Crystal record: Cs2CuSbF6 (P4/mmm)

Cs2CuSbF6 was modelled from K2CuBiF6 (P4/mmm; itself made from KCrF3 by substitution) by replacing K by Cs, then replacing Bi by Sb.

Structure relaxed by PBEsol in the program GPAW. Also run on that structure: LDA+U (VASP; U = 5.2 eV on Cu d). Relaxed separately: local-orbital PBE+U (SIESTA; U = 5 eV on Cu 3d) and the machine-learned potential SevenNet-0.

Computing times, on virtual CPUs of a shared server
Method | k-points | One run
PBEsol (GPAW) | 6×6×3 | 1.9 min on 2 CPUs
LDA+U (VASP) | 6×6×3 | not given
PBE+U (SIESTA) | 6×6×3 | not given
r2SCAN+D3(BJ) (VASP) | 6×6×3 | not given
SevenNet-0 | n/a | under 1 s on 1 CPU
One run is the wall time to compute the 10-atom cell from scratch, at fixed geometry with those k-points, plus any analysis of its bands, orbitals and charges, which differs between methods.

A machine-learned potential finds that this structure, once disturbed, distorts and gains at least 85 meV per atom.

The crystal is tetragonal (P4/mmm). Its primitive cell in POSCAR format:
Cs2CuSbF6
1.0
4.3735 0 0
0 4.3735 0
0 0 10.1113
F Cs Cu Sb
6 2 1 1
Direct
0 0 0.2886
0 0.5 0
0.5 0 0
0 0 0.7114
0 0.5 0.5
0.5 0 0.5
0.5 0.5 0.1984
0.5 0.5 0.8016
0 0 0
0 0 0.5

Cs has 8 F at 2.97 to 3.22 Å; Cu has 4 F at 2.19 Å; Sb has 6 F at 2.14 to 2.19 Å.

Property | PBEsol | LDA+U | PBE+U | SevenNet-0
Band gap (eV) | 0.03 | 0.97 | 0.33 | n/a
Formation energy (eV/atom) | −2.167 | n/a | n/a | −2.203
Volume per atom (Å³) | 19.34 | n/a | 20.57 | 20.84
Bulk modulus (GPa) | 28 | n/a | n/a | 31
Harmonic-mean electron mass (m_e) | n/a | 0.417 | 0.445 | n/a
Harmonic-mean hole mass (m_e) | n/a | 1.55 | 1.81 | n/a

The PBEsol gap is so narrow that the bands may be crossed or inverted.

At 0 K, SevenNet-0 finds it unstable, with imaginary vibration at the zone centre (down to 213i cm⁻¹).